Relaxed structures: BaSrPdAl

One point defect at a time was put into BaSrPdAl: Ba-on-Sr antisite; Pd vacancy; Al-on-Pd antisite. The perfect cell has 28 atoms. Its lattice was held, and the atoms relaxed.

A neutral Ba-on-Sr antisite in BaSrPdAl (R3m), 28-atom cell, relaxed in r2SCAN:
{"group": "R3", "cell": {"a": 11.737, "c": 26.013}, "sites": [["Al", "3a", 0, 0, 0.5774], ["Al", "9b", 0.0462, 0.809, 0.2432], ["Al", "9b", 0.1418, 0.4272, 0.5767], ["Ba", "3a", 0, 0, 0.8225], ["Ba", "3a", 0, 0, 0.9991], ["Ba", "9b", 0.0471, 0.8071, 0.6653], ["Ba", "9b", 0.1421, 0.4292, 0.9994], ["Pd", "3a", 0, 0, 0.2423], ["Pd", "9b", 0.0481, 0.8098, 0.9097], ["Pd", "9b", 0.1439, 0.4285, 0.243], ["Sr", "9b", 0.0464, 0.8103, 0.4944], ["Sr", "9b", 0.1426, 0.4306, 0.8276]]}

A neutral Ba-on-Sr antisite in BaSrPdAl (R3m), 28-atom cell, relaxed in PBEsol:
{"group": "R3", "cell": {"a": 11.657, "c": 24.927}, "sites": [["Al", "3a", 0, 0, 0.5778], ["Al", "9b", 0.0462, 0.8087, 0.2433], ["Al", "9b", 0.1417, 0.427, 0.5766], ["Ba", "3a", 0, 0, 0.8218], ["Ba", "3a", 0, 0, 0.9997], ["Ba", "9b", 0.0472, 0.8071, "2/3"], ["Ba", "9b", 0.1422, 0.4293, 0.0002], ["Pd", "3a", 0, 0, 0.2421], ["Pd", "9b", 0.0479, 0.8101, 0.9094], ["Pd", "9b", 0.1441, 0.4285, 0.2434], ["Sr", "9b", 0.0464, 0.8106, 0.4934], ["Sr", "9b", 0.1426, 0.4305, 0.8264]]}

A neutral Pd vacancy in BaSrPdAl (R3m), 28-atom cell, relaxed in r2SCAN:
{"group": "R3", "cell": {"a": 11.737, "c": 26.013}, "sites": [["Al", "3a", 0, 0, 0.0061], ["Al", "9b", 0.0514, 0.7948, 0.6717], ["Al", "9b", 0.1442, 0.4266, 0.0055], ["Ba", "3a", 0, 0, 0.4285], ["Ba", "9b", 0.0509, 0.8137, 0.0976], ["Ba", "9b", 0.1445, 0.4293, 0.4252], ["Pd", "9b", 0.049, 0.8138, 0.3379], ["Pd", "9b", 0.1428, 0.4315, 0.6703], ["Sr", "3a", 0, 0, 0.2565], ["Sr", "9b", 0.0516, 0.8152, 0.92], ["Sr", "9b", 0.1416, 0.4276, 0.2574]]}

A neutral Pd vacancy in BaSrPdAl (R3m), 28-atom cell, relaxed in PBEsol:
{"group": "R3", "cell": {"a": 11.657, "c": 24.927}, "sites": [["Al", "3a", 0, 0, 0.0058], ["Al", "9b", 0.05, 0.802, 0.6717], ["Al", "9b", 0.1447, 0.4275, 0.0055], ["Ba", "3a", 0, 0, 0.4293], ["Ba", "9b", 0.0483, 0.8114, 0.0972], ["Ba", "9b", 0.1427, 0.4274, 0.4275], ["Pd", "9b", 0.0498, 0.8124, 0.338], ["Pd", "9b", 0.1421, 0.4297, 0.6705], ["Sr", "3a", 0, 0, 0.2552], ["Sr", "9b", 0.049, 0.8125, 0.9201], ["Sr", "9b", 0.1406, 0.4262, 0.2555]]}

A neutral Al-on-Pd antisite in BaSrPdAl (R3m), 28-atom cell, relaxed in r2SCAN:
{"group": "R3", "cell": {"a": 11.737, "c": 26.013}, "sites": [["Al", "3a", 0, 0, 0.005], ["Al", "3a", 0, 0, 0.6717], ["Al", "9b", 0.0485, 0.8051, 0.6717], ["Al", "9b", 0.1417, 0.4276, 0.0048], ["Ba", "3a", 0, 0, 0.4265], ["Ba", "9b", 0.0471, 0.8093, 0.0941], ["Ba", "9b", 0.1405, 0.4261, 0.4292], ["Pd", "9b", 0.0469, 0.8124, 0.3381], ["Pd", "9b", 0.1425, 0.4314, 0.6711], ["Sr", "3a", 0, 0, 0.2563], ["Sr", "9b", 0.0473, 0.8096, 0.9228], ["Sr", "9b", 0.1406, 0.4257, 0.2547]]}

A neutral Al-on-Pd antisite in BaSrPdAl (R3m), 28-atom cell, relaxed in PBEsol:
{"group": "R3", "cell": {"a": 11.657, "c": 24.927}, "sites": [["Al", "3a", 0, 0, 0.0048], ["Al", "3a", 0, 0, 0.6719], ["Al", "9b", 0.0504, 0.806, 0.6716], ["Al", "9b", 0.1439, 0.4292, 0.005], ["Ba", "3a", 0, 0, 0.4281], ["Ba", "9b", 0.0469, 0.8098, 0.0948], ["Ba", "9b", 0.1408, 0.4246, 0.4297], ["Pd", "9b", 0.0475, 0.8111, 0.3383], ["Pd", "9b", 0.1412, 0.4313, 0.6712], ["Sr", "3a", 0, 0, 0.2553], ["Sr", "9b", 0.0476, 0.8099, 0.9216], ["Sr", "9b", 0.1405, 0.4241, 0.2541]]}
